Relaxed structures: MgY

In MgY, every Mg atom was replaced by Ca, Zn, Au or Hg. Each began in the structure of MgY, and the atoms and the lattice relaxed within its symmetry.

CaY (Pm-3m), relaxed in PBE (VASP):
{"group": "Pm-3m", "cell": {"a": 4.151}, "sites": [["Ca", "1b", 0.5, 0.5, 0.5], ["Y", "1a", 0, 0, 0]]}

HgY (Pm-3m), held on the lattice of MgY, relaxed in PBE (VASP):
{"group": "Pm-3m", "cell": {"a": 3.801}, "sites": [["Hg", "1b", 0.5, 0.5, 0.5], ["Y", "1a", 0, 0, 0]]}
